Relaxed structures: BiAsO4

Biaxial strain was applied to BiAsO4 in the (110) plane. Positive strain is tensile. The atoms and the rest of the lattice relaxed, so that the only stress is the imposed one.

BiAsO4 (I41/a), relaxed in r2SCAN+D3(BJ)-ATM (our DFT code):
{"group": "I4_1/a", "origin": 2, "cell": {"a": 5.086, "c": 11.661}, "sites": [["As", "4a", 0, 0.25, 0.125], ["Bi", "4b", 0, 0.25, 0.625], ["O", "16f", 0.1403, 0.4956, 0.2025]]}

BiAsO4 (I41/a), relaxed in LDA (SIESTA):
{"group": "I4_1/a", "origin": 2, "cell": {"a": 5.085, "c": 11.61}, "sites": [["As", "4b", 0, 0.25, 0.625], ["Bi", "4a", 0, 0.25, 0.125], ["O", "16f", 0.1471, 0.4956, 0.7054]]}

BiAsO4 (I41/a), -0.5% biaxial strain in the (110) plane, relaxed in r2SCAN (our DFT code):
{"group": "C2/c", "cell": {"a": 7.17, "b": 11.644, "c": 5.073, "beta": 134.44}, "sites": [["As", "4e", 0, 0.125, 0.25], ["Bi", "4e", 0, 0.3745, 0.75], ["O", "8f", 0.1406, 0.2033, 0.144], ["O", "8f", 0.2443, 0.0482, 0.6339]]}

BiAsO4 (I41/a), -0.5% biaxial strain in the (110) plane, relaxed in PBEsol (our DFT code):
{"group": "C2/c", "cell": {"a": 7.168, "b": 11.597, "c": 5.073, "beta": 134.47}, "sites": [["As", "4e", 0, 0.1249, 0.25], ["Bi", "4e", 0, 0.3747, 0.75], ["O", "8f", 0.1434, 0.2041, 0.1466], ["O", "8f", 0.2449, 0.0471, 0.6376]]}

BiAsO4 (I41/a), -0.5% biaxial strain in the (110) plane, relaxed in LDA (SIESTA):
{"group": "C2/c", "cell": {"a": 7.156, "b": 11.551, "c": 5.065, "beta": 134.48}, "sites": [["As", "4e", 0, 0.1248, 0.25], ["Bi", "4e", 0, 0.3748, 0.75], ["O", "8f", 0.1479, 0.2062, 0.1519], ["O", "8f", 0.2443, 0.0449, 0.6417]]}

BiAsO4 (I41/a), -1% biaxial strain in the (110) plane, relaxed in r2SCAN (our DFT code):
{"group": "C2/c", "cell": {"a": 7.134, "b": 11.586, "c": 5.051, "beta": 133.88}, "sites": [["As", "4e", 0, 0.1249, 0.25], ["Bi", "4e", 0, 0.3741, 0.75], ["O", "8f", 0.1411, 0.2042, 0.1436], ["O", "8f", 0.2432, 0.0486, 0.6323]]}

BiAsO4 (I41/a), -1% biaxial strain in the (110) plane, relaxed in PBEsol (our DFT code):
{"group": "C2/c", "cell": {"a": 7.132, "b": 11.539, "c": 5.053, "beta": 133.93}, "sites": [["As", "4e", 0, 0.1247, 0.25], ["Bi", "4e", 0, 0.3743, 0.75], ["O", "8f", 0.1439, 0.205, 0.1463], ["O", "8f", 0.2438, 0.0474, 0.6362]]}

BiAsO4 (I41/a), -1% biaxial strain in the (110) plane, relaxed in LDA (SIESTA):
{"group": "C2/c", "cell": {"a": 7.12, "b": 11.493, "c": 5.045, "beta": 133.96}, "sites": [["As", "4e", 0, 0.1245, 0.25], ["Bi", "4e", 0, 0.3747, 0.75], ["O", "8f", 0.1486, 0.207, 0.1522], ["O", "8f", 0.2431, 0.0451, 0.6408]]}

BiAsO4 (I41/a), -1.5% biaxial strain in the (110) plane, relaxed in r2SCAN (our DFT code) (doubtful: two programs disagree under PBEsol):
{"group": "C2/c", "cell": {"a": 7.098, "b": 11.527, "c": 5.032, "beta": 133.33}, "sites": [["As", "4e", 0, 0.1248, 0.25], ["Bi", "4e", 0, 0.3738, 0.75], ["O", "8f", 0.1415, 0.2051, 0.1431], ["O", "8f", 0.242, 0.0489, 0.6307]]}

BiAsO4 (I41/a), -1.5% biaxial strain in the (110) plane, relaxed in PBEsol (our DFT code) (doubtful: two programs disagree under PBEsol):
{"group": "C2/c", "cell": {"a": 7.096, "b": 11.48, "c": 5.034, "beta": 133.41}, "sites": [["As", "4e", 0, 0.1244, 0.25], ["Bi", "4e", 0, 0.3741, 0.75], ["O", "8f", 0.1444, 0.2058, 0.1461], ["O", "8f", 0.2428, 0.0476, 0.6351]]}

BiAsO4 (I41/a), -1.5% biaxial strain in the (110) plane, relaxed in r2SCAN+D3(BJ)-ATM (our DFT code):
{"group": "C2/c", "cell": {"a": 7.085, "b": 11.486, "c": 5.022, "beta": 133.33}, "sites": [["As", "4e", 0, 0.1248, 0.25], ["Bi", "4e", 0, 0.3739, 0.75], ["O", "8f", 0.1418, 0.2054, 0.1435], ["O", "8f", 0.242, 0.0486, 0.6311]]}

BiAsO4 (I41/a), -1.5% biaxial strain in the (110) plane, relaxed in LDA (SIESTA):
{"group": "C2/c", "cell": {"a": 7.084, "b": 11.435, "c": 5.026, "beta": 133.42}, "sites": [["As", "4e", 0, 0.1241, 0.25], ["Bi", "4e", 0, 0.3746, 0.75], ["O", "8f", 0.1492, 0.2077, 0.1525], ["O", "8f", 0.242, 0.0452, 0.6401]]}

BiAsO4 (I41/a), -1.5% biaxial strain in the (110) plane, other dimensions held, relaxed in r2SCAN (our DFT code):
{"group": "C2/c", "cell": {"a": 7.098, "b": 11.527, "c": 5.058, "beta": 134.57}, "sites": [["As", "4e", 0, 0.125, 0.25], ["Bi", "4e", 0, 0.3751, 0.75], ["O", "8f", 0.1419, 0.2041, 0.1457], ["O", "8f", 0.2449, 0.0472, 0.6353]]}

BiAsO4 (I41/a), -1.5% biaxial strain in the (110) plane, other dimensions held, relaxed in PBEsol (our DFT code):
{"group": "C2/c", "cell": {"a": 7.096, "b": 11.48, "c": 5.056, "beta": 134.57}, "sites": [["As", "4e", 0, 0.1249, 0.25], ["Bi", "4e", 0, 0.3751, 0.75], ["O", "8f", 0.1449, 0.2051, 0.1485], ["O", "8f", 0.2453, 0.0462, 0.6389]]}

BiAsO4 (I41/a), -1.5% biaxial strain in the (110) plane, other dimensions held, relaxed in LDA (SIESTA):
{"group": "C2/c", "cell": {"a": 7.085, "b": 11.435, "c": 5.048, "beta": 134.57}, "sites": [["As", "4e", 0, 0.1249, 0.25], ["Bi", "4e", 0, 0.3752, 0.75], ["O", "8f", 0.1498, 0.2073, 0.1548], ["O", "8f", 0.2441, 0.0441, 0.6431]]}
